Ba2Ag2BiAs (P-6m2)

This crystal was modelled from SrAgAs (P63/mmc) by replacing Sr by Ba, then making a 1 + 1 superlattice of As and Bi (0001) planes.

Structure relaxed by PBEsol in our DFT code. Relaxed separately: the machine-learned potential PET-MAD-S 1.6, r2SCAN (VASP) and PBE+rVV10L (VASP).

Computing times, on virtual CPUs of a shared Intel Xeon (Granite Rapids) server
Method | k-points | One run
PBEsol (our DFT code) | 9×9×4 | 41 s on 1 CPU
PBE+rVV10L (VASP) | 9×9×4 | not given
r2SCAN (VASP) | 9×9×4 | not given
PET-MAD-S 1.6 | n/a | under 1 s on 1 CPU
One run is the wall time to compute the 6-atom cell from scratch, at fixed geometry with those k-points, plus any analysis of its bands, orbitals and charges, which differs between methods.

The density of states is a broadened average over interpolated bands, and can be 20% or more from the value at the Fermi level itself.

The crystal is hexagonal (P-6m2). Its primitive cell in fractional coordinates:
a, b, c = 4.76, 4.76, 8.997 Å; α, β, γ = 90°, 90°, 120°
Bi 0.6667 0.3333 0.75
As 0.3333 0.6667 0.25
Ba 0 0 0.4872
Ba 0 0 0.0128
Ag 0.3333 0.6667 0.75
Ag 0.6667 0.3333 0.25

At 0 K, PBEsol finds no imaginary vibration at the zone centre.

Property | PBEsol | PET-MAD-S 1.6 | r2SCAN | PBE+rVV10L
Formation energy (eV/atom) | −0.712 | −0.859 | n/a | −0.709
Volume per atom (Å³) | 29.42 | 30.57 | 30.71 | 30.48
Bulk modulus (GPa) | 45 | 41 | n/a | n/a
Density of states within 0.4 eV of E_F (states/eV per atom) | 0.11 | n/a | 0.06 | 0.10
Shear modulus (GPa) | 27 | 26 | n/a | n/a
Debye temperature from elasticity (K) | 205 | 203 | n/a | n/a

It has no band gap in PBEsol.